Crystal record: ZrPd5Zn4 (P4/mmm)

The starting structure is a calculated one from the Alexandria database (agm003645210).

How was it computed?
r2SCAN: meta-GGA DFT (our DFT code), gave the structure
HSE06: hybrid DFT (our DFT code), at the r2SCAN geometry
PBEsol: plane-wave DFT (our DFT code), relaxed for itself
SevenNet-0: machine-learned potential, relaxed for itself

Computing times, on virtual CPUs of a shared AMD EPYC server
Method | k-points | One run
r2SCAN (our DFT code) | 10×10×2 | 60 s on 1 CPU
r2SCAN (VASP) | 10×10×2 | not given
PBEsol (our DFT code) | 10×10×2 | 39 s on 1 CPU
r2SCAN (our DFT code, second run) | 10×10×2 | 48 s on 1 CPU
HSE06 (our DFT code) | 10×10×2 | 54 s on 6 CPUs
HSEsol (our DFT code) | 10×10×2 | 68 s on 6 CPUs
SevenNet-0 | n/a | under 1 s on 1 CPU
One run is the wall time to compute the 10-atom cell from scratch, at fixed geometry with those k-points, plus any analysis of its bands, orbitals and charges, which differs between methods.

HSE06 tends to make a metal's bands too wide and its moments too large, so a GGA is often nearer to measurement. The density of states is a broadened average over interpolated bands, and can be 20% or more from the value at the Fermi level itself.

Where are the atoms?
data_ZrPd5Zn4
_symmetry_space_group_name_H-M 'P4/mmm'
_symmetry_Int_Tables_number 123
_cell_length_a 3.028
_cell_length_b 3.028
_cell_length_c 16.086
_cell_angle_alpha 90
_cell_angle_beta 90
_cell_angle_gamma 90
loop_
_atom_site_label
_atom_site_fract_x
_atom_site_fract_y
_atom_site_fract_z
Zn1 0 0 0.2169
Zn2 0 0 0.406
Zr1 0 0 0
Pd1 0.5 0.5 0.5
Pd2 0.5 0.5 0.1223
Pd3 0.5 0.5 0.3124

What does the calculation predict?
Formation energy (eV/atom): r2SCAN gives −0.607, PBEsol gives −0.592, SevenNet-0 gives −0.560
Volume per atom (Å³): r2SCAN gives 14.75, PBEsol gives 14.48, SevenNet-0 gives 15.39
Density of states at E_F (states/eV per atom): r2SCAN gives 0.44, HSE06 gives 0.37, PBEsol gives 0.46
Highest phonon at Γ (cm⁻¹): PBEsol gives 203, SevenNet-0 gives 163

It has no band gap in r2SCAN, and the states at the Fermi level are mainly Zr d and Pd d. It has none in HSE06 or HSEsol either.

What is known of its stability?
At 0 K, PBEsol finds it unstable against strain.